Tetragonal MgLa4Al from first principles

MgLa4Al was built from MgLa4Zn (P4/mmm) by replacing Zn by Al.

Method
We optimised the atoms and lattice with plane-wave r2SCAN, keeping the symmetry. For comparison we relaxed it with PBEsol.

Computing times, on virtual CPUs of a shared AMD EPYC server
Method | k-points | One run
r2SCAN | 9×9×3 | 28 s on 1 CPU
PBEsol | 9×9×3 | 15 s on 1 CPU
r2SCAN+D4 | 9×9×3 | 24 s on 1 CPU
HSE06 | 7×7×3 | 50 s on 2 CPUs
One run is the wall time to compute the 6-atom cell from scratch, at fixed geometry with those k-points, plus any analysis of its bands, orbitals and charges, which differs between methods.

The plasma energy is the unscreened one, from the bands' slopes on the Fermi surface, which was sampled on a fine grid of its own, and not on the k-mesh. It is not the plasmon's energy, which is shifted by transitions between bands. Among metals that have been measured, Drude fits to optical data mostly come within 10% of such values for simple and noble metals. They are up to about 40% lower for transition metals and their compounds, and lower still for strongly correlated ones. The mean over directions is a root mean square, and can be far from the value in any one direction: here the values in the basal plane and along c differ by a factor of up to 1.9. The product ρλ of resistivity and mean free path follows from the Fermi surface alone, which was sampled on a fine grid of its own, and not on the k-mesh. It assumes one mean free path λ for all electrons, and gives neither ρ nor λ by itself. The smaller it is, the less resistivity a thin film's or wire's surfaces add. As a guide to real films it is rough: among metals that have been measured, fits to resistivity against thickness match it for some, and are larger for most, at times tenfold. The mean over directions is a harmonic one, and can be far from the value in any one direction: here the values in the basal plane and along c differ by a factor of up to 3.0.

Structure
The crystal is tetragonal (P4/mmm). Its primitive cell in extended XYZ format, in Å:
6
Lattice="4.0125 0 0 0 4.0125 0 0 0 11.8429" pbc="T T T"
Mg 0 0 0
Al 2.006 2.006 5.921
La 0 0 4.266
La 0 0 7.577
La 2.006 2.006 1.915
La 2.006 2.006 9.928

Properties
Property | Method and value
Formation energy (eV/atom) | r2SCAN gives −0.149, PBEsol gives −0.120
Volume per atom (Å³) | r2SCAN gives 31.78, PBEsol gives 29.85
Drude plasma energy (mean over directions), in eV | r2SCAN gives 3.53, PBEsol gives 3.68
Resistivity times mean free path, ρλ (mean over directions), in 10⁻¹⁶ Ω m² | r2SCAN gives 14.7, PBEsol gives 13.2

It has no band gap in r2SCAN, and the states at the Fermi level are mainly La d. It has none in HSE06 either.

Stability
At 0 K, PBEsol finds an imaginary vibration in a supercell of 192 atoms, which may only come from too few k-points.